Relaxed structures: Sc2AlN3

One point defect at a time was put into Sc2AlN3: Sc-on-Al antisite; Sc vacancy (site 1 of 2); O interstitial. The perfect cell has 24 atoms. Its lattice was held, and the atoms relaxed.

Sc2AlN3 (P21/m), relaxed in r2SCAN (VASP):
{"group": "P2_1/m", "cell": {"a": 4.433, "b": 4.41, "c": 6.829, "beta": 108.94}, "sites": [["Al", "2e", 0.4187, 0.25, 0.8381], ["N", "2e", 0.0838, 0.75, 0.1683], ["N", "2e", 0.2595, 0.25, 0.5189], ["N", "2e", 0.4258, 0.75, 0.8515], ["Sc", "2e", 0.0815, 0.25, 0.1631], ["Sc", "2e", 0.2522, 0.75, 0.5043]]}

A neutral Sc-on-Al antisite in Sc2AlN3 (P21/m), 24-atom cell, relaxed in r2SCAN (VASP):
24
Lattice="4.4331 0 4.4103 -4.4331 0 4.4103 2.2165 -6.4593 0" pbc="T T T"
Sc 2.217 -5.402 1.102
Sc 0 -3.233 1.116
N -0.004 -1.081 1.107
Al 0 -5.417 3.308
N 2.18 -5.383 3.308
Sc 4.433 -5.416 3.308
N -0.002 -3.329 3.308
Sc -2.212 -3.192 3.308
Sc 2.211 -3.207 3.308
N 4.437 -3.244 3.308
Sc -0.009 -1.075 3.308
N 2.213 -1.07 3.308
N -2.215 -0.977 3.308
N 0 -5.495 5.445
Sc 2.217 -5.402 5.513
Sc 0 -3.233 5.5
N -2.217 -3.113 5.507
N 2.216 -3.113 5.519
Al -2.213 -1.062 5.491
N -0.004 -1.081 5.509
Al 2.22 -1.062 5.535
N 4.433 -5.495 5.581
N 2.253 -5.367 7.718
Sc 0.011 -1.062 7.718

A neutral Sc-on-Al antisite in Sc2AlN3 (P21/m), 24-atom cell, relaxed in LDA (VASP):
24
Lattice="4.3715 0 4.3483 -4.3715 0 4.3483 2.1858 -6.3903 0" pbc="T T T"
Sc 2.186 -5.339 1.087
Sc 0 -3.203 1.098
N -0.001 -1.069 1.09
Al -0.001 -5.352 3.261
Sc 4.372 -5.353 3.261
N 2.155 -5.328 3.261
N -0.002 -3.28 3.261
Sc -2.184 -3.154 3.261
Sc 2.182 -3.178 3.261
N 4.375 -3.205 3.261
Sc -0.008 -1.067 3.261
N 2.184 -1.062 3.261
N -2.184 -0.975 3.261
N 0 -5.422 5.374
Sc 2.186 -5.339 5.436
Sc 0 -3.203 5.424
N -2.186 -3.098 5.431
N 2.186 -3.098 5.44
Al -2.185 -1.054 5.423
N -0.001 -1.069 5.433
Al 2.187 -1.054 5.448
N 4.371 -5.422 5.497
N 2.217 -5.31 7.61
Sc 0.01 -1.05 7.61

A neutral Sc vacancy (site 1 of 2) in Sc2AlN3 (P21/m), 24-atom cell, spin-polarized, relaxed in r2SCAN (VASP):
23
Lattice="4.4331 0 4.4103 -4.4331 0 4.4103 2.2165 -6.4593 0" pbc="T T T"
Sc 2.205 -5.365 1.129
N -0.011 -1.088 1.101
Al 0.029 -5.421 3.308
N 2.208 -5.446 3.308
Al 4.267 -5.342 3.308
N -0.06 -3.384 3.308
Sc -2.218 -3.192 3.308
Sc 0.093 -1.163 3.308
N -2.201 -0.963 3.308
N 2.217 -0.82 3.308
N -2.219 -3.091 5.436
N -0.004 -5.487 5.515
N 4.429 -5.487 5.511
Sc 2.205 -5.365 5.486
Sc -0.002 -3.269 5.525
Sc 4.431 -3.269 5.5
N -0.011 -1.088 5.515
Al 2.23 -1.062 5.468
N 2.214 -3.091 5.59
Al -2.203 -1.062 5.558
N 2.336 -5.383 7.718
N 0.091 -3.386 7.718
Sc -0.076 -1.087 7.718

A neutral Sc vacancy (site 1 of 2) in Sc2AlN3 (P21/m), 24-atom cell, spin-polarized, relaxed in LDA (VASP) (doubtful):
23
Lattice="4.3715 0 4.3483 -4.3715 0 4.3483 2.1858 -6.3903 0" pbc="T T T"
Sc 2.177 -5.299 1.127
N -0.003 -1.081 1.086
N 2.173 -5.405 3.261
Al 0.051 -5.349 3.261
Al 4.249 -5.279 3.261
N -0.077 -3.331 3.261
Sc -2.189 -3.155 3.261
Sc 0.098 -1.15 3.261
N -2.174 -0.956 3.261
N 2.194 -0.831 3.261
N -0.004 -5.419 5.435
N 4.367 -5.419 5.436
Sc 2.177 -5.299 5.395
Sc -0.004 -3.23 5.442
Sc 4.368 -3.23 5.429
N -2.19 -3.085 5.363
N -0.003 -1.081 5.437
Al 2.196 -1.06 5.396
N 2.182 -3.085 5.508
Al -2.176 -1.06 5.474
N 2.252 -5.324 7.61
N 0.078 -3.318 7.61
Sc -0.069 -1.075 7.61

A neutral O interstitial in Sc2AlN3 (P21/m), 24-atom cell, relaxed in r2SCAN (VASP):
25
Lattice="4.4331 0 4.4103 -4.4331 0 4.4103 2.2165 -6.4593 0" pbc="T T T"
Sc 2.512 -5.332 0.967
Sc 0.113 -3.22 0.987
N 0.153 -1.032 0.955
Al -0.146 -5.421 2.962
N 0.122 -3.135 3.095
O 2.62 -5.309 3.211
Sc -2.085 -3.15 3.153
Sc 2.318 -3.143 3.215
Sc 0.152 -1.004 3.179
N -2.097 -0.918 3.224
Al 4.627 -5.412 3.32
N 2.358 -1.003 3.402
N 0.184 -4.994 4.725
Al -2.254 -1.17 5.244
N 4.611 -5.448 5.446
Sc 2.194 -5.35 5.37
N -2.086 -3.069 5.406
Sc 0.135 -3.065 5.403
N 2.363 -3.095 5.42
N 0.263 -0.991 5.367
Al 2.332 -1.023 5.365
N 0.152 -5.89 5.853
N 2.319 -5.33 7.585
N 0.133 -3.299 7.587
Sc 0.052 -1.032 7.584

A neutral O interstitial in Sc2AlN3 (P21/m), 24-atom cell, relaxed in LDA (VASP):
25
Lattice="4.3715 0 4.3483 -4.3715 0 4.3483 2.1858 -6.3903 0" pbc="T T T"
N 0.136 -1.018 0.945
Sc 2.471 -5.274 0.95
Sc 0.119 -3.177 0.976
Al -0.13 -5.36 2.896
Sc -2.052 -3.115 3.123
N 0.119 -3.099 3.051
Sc 0.143 -0.996 3.135
O 2.554 -5.253 3.157
Sc 2.283 -3.121 3.173
N -2.069 -0.918 3.15
Al 4.571 -5.34 3.284
N 2.32 -1.003 3.312
N 0.186 -4.933 4.641
Al -2.129 -1.161 5.246
N 4.528 -5.394 5.335
Sc 2.173 -5.282 5.291
N -2.058 -3.071 5.338
N 2.324 -3.069 5.347
Sc 0.135 -3.046 5.345
N 0.169 -0.987 5.282
Al 2.331 -1.028 5.299
N 0.137 -5.775 5.761
N 2.281 -5.274 7.474
N 0.132 -3.241 7.496
Sc 0.076 -1.027 7.496
